Relaxed structures: La2Ni3PtGe4

In La2Ni3PtGe4, a fraction x of the Ge atoms was replaced by Si. Every composition used one cell of 20 atoms with 8 of these sites, and the atoms and the lattice relaxed.

La2Ni3PtGe4 (P-4m2), relaxed in r2SCAN:
{"group": "P-4m2", "cell": {"a": 4.213, "c": 9.902}, "sites": [["Ge", "1c", 0.5, 0.5, 0.5], ["Ge", "1d", 0, 0, 0.5], ["Ge", "2g", 0, 0.5, 0.1377], ["La", "2g", 0, 0.5, 0.7444], ["Ni", "1a", 0, 0, 0], ["Ni", "2g", 0, 0.5, 0.3816], ["Pt", "1b", 0.5, 0.5, 0]]}

La2Ni3PtGe4 (P-4m2), relaxed in PBEsol:
{"group": "P-4m2", "cell": {"a": 4.173, "c": 9.845}, "sites": [["Ge", "1c", 0.5, 0.5, 0.5], ["Ge", "1d", 0, 0, 0.5], ["Ge", "2g", 0, 0.5, 0.1389], ["La", "2g", 0, 0.5, 0.7444], ["Ni", "1a", 0, 0, 0], ["Ni", "2g", 0, 0.5, 0.3806], ["Pt", "1b", 0.5, 0.5, 0]]}

La2Ni3PtGe4 (P-4m2), relaxed in r2SCAN+rVV10:
{"group": "P-4m2", "cell": {"a": 4.195, "c": 9.874}, "sites": [["Ge", "1c", 0.5, 0.5, 0.5], ["Ge", "1d", 0, 0, 0.5], ["Ge", "2g", 0, 0.5, 0.138], ["La", "2g", 0, 0.5, 0.7443], ["Ni", "1a", 0, 0, 0], ["Ni", "2g", 0, 0.5, 0.3813], ["Pt", "1b", 0.5, 0.5, 0]]}

La2Ni3PtGe4 (P-4m2), relaxed in HISS:
{"group": "P-4m2", "cell": {"a": 4.204, "c": 9.805}, "sites": [["Ge", "1c", 0.5, 0.5, 0.5], ["Ge", "1d", 0, 0, 0.5], ["Ge", "2g", 0, 0.5, 0.1357], ["La", "2g", 0, 0.5, 0.7448], ["Ni", "1a", 0, 0, 0], ["Ni", "2g", 0, 0.5, 0.3847], ["Pt", "1b", 0.5, 0.5, 0]]}

La2Ni3PtGe4 (P-4m2), relaxed in HSE06:
{"group": "P-4m2", "cell": {"a": 4.209, "c": 9.862}, "sites": [["Ge", "1c", 0.5, 0.5, 0.5], ["Ge", "1d", 0, 0, 0.5], ["Ge", "2g", 0, 0.5, 0.1375], ["La", "2g", 0, 0.5, 0.745], ["Ni", "1a", 0, 0, 0], ["Ni", "2g", 0, 0.5, 0.3838], ["Pt", "1b", 0.5, 0.5, 0]]}

La4Ni6Pt2SiGe7 (I-42m), relaxed in PBEsol:
{"group": "I-42m", "cell": {"a": 5.88, "c": 19.694}, "sites": [["Ge", "2b", 0, 0, 0.5], ["Ge", "4c", 0, 0.5, 0], ["Ge", "8i", 0.2496, 0.2496, 0.8199], ["La", "8i", 0.2498, 0.2498, 0.1216], ["Ni", "4d", 0, 0.5, 0.25], ["Ni", "8i", 0.2449, 0.2449, 0.9413], ["Pt", "4e", 0, 0, 0.2502], ["Si", "2a", 0, 0, 0]]}

La4Ni6Pt2SiGe7 (I-42m), relaxed in r2SCAN+rVV10:
{"group": "I-42m", "cell": {"a": 5.909, "c": 19.765}, "sites": [["Ge", "2b", 0, 0, 0.5], ["Ge", "4c", 0, 0.5, 0], ["Ge", "8i", 0.2495, 0.2495, 0.8194], ["La", "8i", 0.2498, 0.2498, 0.1217], ["Ni", "4d", 0, 0.5, 0.25], ["Ni", "8i", 0.2449, 0.2449, 0.9416], ["Pt", "4e", 0, 0, 0.2503], ["Si", "2a", 0, 0, 0]]}

La4Ni6Pt2SiGe7 (I-42m), relaxed in HISS:
{"group": "I-42m", "cell": {"a": 5.913, "c": 19.66}, "sites": [["Ge", "2b", 0, 0, 0.5], ["Ge", "4c", 0, 0.5, 0], ["Ge", "8i", 0.2494, 0.2494, 0.8185], ["La", "8i", 0.2498, 0.2498, 0.1218], ["Ni", "4d", 0, 0.5, 0.25], ["Ni", "8i", 0.2449, 0.2449, 0.9432], ["Pt", "4e", 0, 0, 0.2504], ["Si", "2a", 0, 0, 0]]}

La4Ni6Pt2SiGe7 (I-42m), relaxed in HSE06:
{"group": "I-42m", "cell": {"a": 5.925, "c": 19.752}, "sites": [["Ge", "2b", 0, 0, 0.5], ["Ge", "4c", 0, 0.5, 0], ["Ge", "8i", 0.2495, 0.2495, 0.8193], ["La", "8i", 0.2497, 0.2497, 0.1219], ["Ni", "4d", 0, 0.5, 0.25], ["Ni", "8i", 0.2448, 0.2448, 0.9429], ["Pt", "4e", 0, 0, 0.2503], ["Si", "2a", 0, 0, 0]]}

La2Ni3PtSi2Ge2 (I212121), relaxed in PBEsol:
{"group": "I2_12_12_1", "cell": {"a": 5.823, "b": 5.836, "c": 19.598}, "sites": [["Ge", "4a", 0.2452, 0, 0.75], ["Ge", "4c", 0, 0.25, 0.4304], ["La", "4c", 0, 0.25, 0.1291], ["La", "4c", 0, 0.25, 0.6279], ["Ni", "4b", 0.25, 0.4933, 0], ["Ni", "4c", 0, 0.25, 0.3074], ["Ni", "4c", 0, 0.25, 0.812], ["Pt", "4b", 0.25, 0.0105, 0], ["Si", "4a", 0.2459, 0.5, 0.75], ["Si", "4c", 0, 0.25, 0.9321]]}

La2Ni3PtSi2Ge2 (I212121), relaxed in r2SCAN+rVV10:
{"group": "I2_12_12_1", "cell": {"a": 5.849, "b": 5.865, "c": 19.688}, "sites": [["Ge", "4a", 0.2448, 0, 0.75], ["Ge", "4c", 0, 0.25, 0.4309], ["La", "4c", 0, 0.25, 0.1292], ["La", "4c", 0, 0.25, 0.6278], ["Ni", "4b", 0.25, 0.4927, 0], ["Ni", "4c", 0, 0.25, 0.307], ["Ni", "4c", 0, 0.25, 0.8118], ["Pt", "4b", 0.25, 0.0108, 0], ["Si", "4a", 0.2454, 0.5, 0.75], ["Si", "4c", 0, 0.25, 0.9327]]}

La2Ni3PtSi2Ge2 (I212121), relaxed in HISS:
{"group": "I2_12_12_1", "cell": {"a": 5.834, "b": 5.882, "c": 19.601}, "sites": [["Ge", "4a", 0.2431, 0, 0.75], ["Ge", "4c", 0, 0.25, 0.4315], ["La", "4c", 0, 0.25, 0.129], ["La", "4c", 0, 0.25, 0.6278], ["Ni", "4b", 0.25, 0.492, 0], ["Ni", "4c", 0, 0.25, 0.305], ["Ni", "4c", 0, 0.25, 0.8109], ["Pt", "4b", 0.25, 0.009, 0], ["Si", "4a", 0.2435, 0.5, 0.75], ["Si", "4c", 0, 0.25, 0.9343]]}

La2Ni3PtSi2Ge2 (I212121), relaxed in HSE06:
{"group": "I2_12_12_1", "cell": {"a": 5.859, "b": 5.876, "c": 19.678}, "sites": [["Ge", "4a", 0.2438, 0, 0.75], ["Ge", "4c", 0, 0.25, 0.4306], ["La", "4c", 0, 0.25, 0.1289], ["La", "4c", 0, 0.25, 0.6277], ["Ni", "4b", 0.25, 0.4929, 0], ["Ni", "4c", 0, 0.25, 0.3055], ["Ni", "4c", 0, 0.25, 0.8111], ["Pt", "4b", 0.25, 0.0097, 0], ["Si", "4a", 0.2443, 0.5, 0.75], ["Si", "4c", 0, 0.25, 0.9333]]}

La2Ni3PtSi3Ge (P-4m2), relaxed in r2SCAN:
{"group": "P-4m2", "cell": {"a": 4.13, "c": 9.843}, "sites": [["Ge", "1c", 0.5, 0.5, 0.5], ["La", "2g", 0, 0.5, 0.7436], ["Ni", "1a", 0, 0, 0], ["Ni", "2g", 0, 0.5, 0.3776], ["Pt", "1b", 0.5, 0.5, 0], ["Si", "1d", 0, 0, 0.5], ["Si", "2g", 0, 0.5, 0.1331]]}

La2Ni3PtSi3Ge (P-4m2), relaxed in PBEsol:
{"group": "P-4m2", "cell": {"a": 4.096, "c": 9.773}, "sites": [["Ge", "1c", 0.5, 0.5, 0.5], ["La", "2g", 0, 0.5, 0.7436], ["Ni", "1a", 0, 0, 0], ["Ni", "2g", 0, 0.5, 0.3767], ["Pt", "1b", 0.5, 0.5, 0], ["Si", "1d", 0, 0, 0.5], ["Si", "2g", 0, 0.5, 0.1348]]}

La2Ni3PtSi3Ge (P-4m2), relaxed in r2SCAN+rVV10:
{"group": "P-4m2", "cell": {"a": 4.116, "c": 9.816}, "sites": [["Ge", "1c", 0.5, 0.5, 0.5], ["La", "2g", 0, 0.5, 0.7436], ["Ni", "1a", 0, 0, 0], ["Ni", "2g", 0, 0.5, 0.3774], ["Pt", "1b", 0.5, 0.5, 0], ["Si", "1d", 0, 0, 0.5], ["Si", "2g", 0, 0.5, 0.1335]]}

La2Ni3PtSi3Ge (P-4m2), relaxed in HISS:
{"group": "P-4m2", "cell": {"a": 4.114, "c": 9.779}, "sites": [["Ge", "1c", 0.5, 0.5, 0.5], ["La", "2g", 0, 0.5, 0.7437], ["Ni", "1a", 0, 0, 0], ["Ni", "2g", 0, 0.5, 0.3803], ["Pt", "1b", 0.5, 0.5, 0], ["Si", "1d", 0, 0, 0.5], ["Si", "2g", 0, 0.5, 0.1311]]}

La2Ni3PtSi3Ge (P-4m2), relaxed in HSE06:
{"group": "P-4m2", "cell": {"a": 4.122, "c": 9.809}, "sites": [["Ge", "1c", 0.5, 0.5, 0.5], ["La", "2g", 0, 0.5, 0.7439], ["Ni", "1a", 0, 0, 0], ["Ni", "2g", 0, 0.5, 0.3794], ["Pt", "1b", 0.5, 0.5, 0], ["Si", "1d", 0, 0, 0.5], ["Si", "2g", 0, 0.5, 0.1328]]}

La2Ni3PtSi4 (P-4m2), relaxed in r2SCAN:
{"group": "P-4m2", "cell": {"a": 4.091, "c": 9.877}, "sites": [["La", "2g", 0, 0.5, 0.7412], ["Ni", "1a", 0, 0, 0], ["Ni", "2g", 0, 0.5, 0.3817], ["Pt", "1b", 0.5, 0.5, 0], ["Si", "1c", 0.5, 0.5, 0.5], ["Si", "1d", 0, 0, 0.5], ["Si", "2g", 0, 0.5, 0.1345]]}

La2Ni3PtSi4 (P-4m2), relaxed in PBEsol:
{"group": "P-4m2", "cell": {"a": 4.061, "c": 9.787}, "sites": [["La", "2g", 0, 0.5, 0.7414], ["Ni", "1a", 0, 0, 0], ["Ni", "2g", 0, 0.5, 0.3807], ["Pt", "1b", 0.5, 0.5, 0], ["Si", "1c", 0.5, 0.5, 0.5], ["Si", "1d", 0, 0, 0.5], ["Si", "2g", 0, 0.5, 0.1364]]}

La2Ni3PtSi4 (P-4m2), relaxed in r2SCAN+rVV10:
{"group": "P-4m2", "cell": {"a": 4.079, "c": 9.846}, "sites": [["La", "2g", 0, 0.5, 0.7413], ["Ni", "1a", 0, 0, 0], ["Ni", "2g", 0, 0.5, 0.3812], ["Pt", "1b", 0.5, 0.5, 0], ["Si", "1c", 0.5, 0.5, 0.5], ["Si", "1d", 0, 0, 0.5], ["Si", "2g", 0, 0.5, 0.1349]]}

La2Ni3PtSi4 (P-4m2), relaxed in HISS:
{"group": "P-4m2", "cell": {"a": 4.074, "c": 9.813}, "sites": [["La", "2g", 0, 0.5, 0.7412], ["Ni", "1a", 0, 0, 0], ["Ni", "2g", 0, 0.5, 0.384], ["Pt", "1b", 0.5, 0.5, 0], ["Si", "1c", 0.5, 0.5, 0.5], ["Si", "1d", 0, 0, 0.5], ["Si", "2g", 0, 0.5, 0.1331]]}

La2Ni3PtSi4 (P-4m2), relaxed in HSE06:
{"group": "P-4m2", "cell": {"a": 4.084, "c": 9.836}, "sites": [["La", "2g", 0, 0.5, 0.7414], ["Ni", "1a", 0, 0, 0], ["Ni", "2g", 0, 0.5, 0.3834], ["Pt", "1b", 0.5, 0.5, 0], ["Si", "1c", 0.5, 0.5, 0.5], ["Si", "1d", 0, 0, 0.5], ["Si", "2g", 0, 0.5, 0.1347]]}
